Relaxed structures: RhNi4

Films of RhNi4 with (110) faces were cut to different thicknesses. Each has the bulk's composition, and bare surfaces. Indices refer to the conventional cell of the ordered crystal (I4/mmm). On the cubic axes of the simpler crystal in which Ni and Rh aren't told apart, (110) is of the type {100}. The in-plane lattice was held at the bulk's, and all atoms relaxed.

The (110) surface of RhNi4 (I4/mmm), 3.6 Å film, spin-polarized, relaxed in PBEsol:
10
Lattice="8.8782 0.0001 0 -0.7216 3.5059 0 0 0 14.7897" pbc="T T F"
Rh -0.361 1.753 6.483
Ni 1.772 0.365 6.598
Ni 5.082 1.046 6.586
Ni 3.075 2.46 6.586
Ni 6.384 3.141 6.598
Ni 3.436 0.707 8.204
Ni 6.745 1.388 8.192
Ni 1.411 2.118 8.192
Ni 4.721 2.799 8.204
Rh 0 0 8.307

The (110) surface of RhNi4 (I4/mmm), 3.6 Å film, spin-polarized, relaxed in r2SCAN:
10
Lattice="8.9194 -0.0035 0 -0.7264 3.5292 0 0 0 14.7897" pbc="T T F"
Rh -0.363 1.765 6.462
Ni 1.79 0.368 6.62
Ni 5.097 1.049 6.58
Ni 3.096 2.477 6.58
Ni 6.403 3.157 6.62
Ni 3.459 0.712 8.209
Ni 6.766 1.393 8.17
Ni 1.427 2.133 8.17
Ni 4.734 2.814 8.209
Rh 0 0 8.328

The (110) surface of RhNi4 (I4/mmm), 5.4 Å film, spin-polarized, relaxed in PBEsol:
15
Lattice="8.8782 0.0001 0 -0.7216 3.5059 0 0 0 16.5795" pbc="T T F"
Rh -0.361 1.753 6.444
Ni 1.802 0.371 6.592
Ni 5.088 1.047 6.617
Ni 3.069 2.459 6.617
Ni 6.355 3.135 6.592
Rh 0 0 8.29
Ni 3.436 0.707 8.29
Ni 6.764 1.392 8.29
Ni 1.393 2.114 8.29
Ni 4.721 2.799 8.29
Ni 1.802 0.371 9.987
Ni 5.088 1.047 9.963
Ni 3.069 2.459 9.963
Ni 6.355 3.135 9.987
Rh -0.361 1.753 10.136

The (110) surface of RhNi4 (I4/mmm), 5.4 Å film, spin-polarized, relaxed in r2SCAN:
15
Lattice="8.9194 -0.0035 0 -0.7264 3.5292 0 0 0 16.5795" pbc="T T F"
Rh -0.363 1.765 6.42
Ni 1.824 0.375 6.588
Ni 5.116 1.053 6.615
Ni 3.077 2.473 6.615
Ni 6.369 3.15 6.588
Rh 0 0 8.29
Ni 3.458 0.712 8.29
Ni 6.806 1.401 8.29
Ni 1.387 2.125 8.29
Ni 4.735 2.814 8.29
Ni 1.824 0.375 9.992
Ni 5.116 1.053 9.965
Ni 3.077 2.473 9.965
Ni 6.369 3.15 9.992
Rh -0.363 1.765 10.159

The (110) surface of RhNi4 (I4/mmm), 7.2 Å film, spin-polarized, relaxed in PBEsol:
20
Lattice="8.8782 0.0001 0 -0.7216 3.5059 0 0 0 18.3692" pbc="T T F"
Rh -0.361 1.753 6.405
Ni 1.821 0.375 6.587
Ni 5.069 1.043 6.643
Ni 3.088 2.463 6.643
Ni 6.335 3.131 6.587
Rh 0 0 8.227
Ni 3.425 0.705 8.319
Ni 6.765 1.392 8.278
Ni 1.391 2.114 8.278
Ni 4.732 2.801 8.319
Ni 1.752 0.361 10.092
Ni 5.093 1.048 10.051
Rh -0.361 1.753 10.142
Ni 3.064 2.458 10.051
Ni 6.404 3.145 10.092
Ni 3.448 0.71 11.726
Ni 4.708 2.796 11.726
Ni 6.696 1.378 11.782
Ni 1.461 2.128 11.782
Rh 0 0 11.965

The (110) surface of RhNi4 (I4/mmm), 7.2 Å film, spin-polarized, relaxed in r2SCAN:
20
Lattice="8.9194 -0.0035 0 -0.7264 3.5292 0 0 0 18.3692" pbc="T T F"
Rh -0.363 1.765 6.381
Ni 1.838 0.378 6.579
Ni 5.09 1.048 6.636
Ni 3.103 2.478 6.636
Ni 6.355 3.147 6.579
Rh 0 0 8.206
Ni 3.444 0.709 8.309
Ni 6.795 1.398 8.269
Ni 1.398 2.127 8.269
Ni 4.749 2.817 8.309
Ni 1.762 0.363 10.101
Ni 5.113 1.052 10.061
Ni 3.08 2.473 10.061
Ni 6.432 3.163 10.101
Rh -0.363 1.765 10.163
Ni 3.466 0.713 11.733
Ni 4.727 2.812 11.733
Ni 6.718 1.383 11.79
Ni 1.475 2.143 11.79
Rh 0 0 11.988
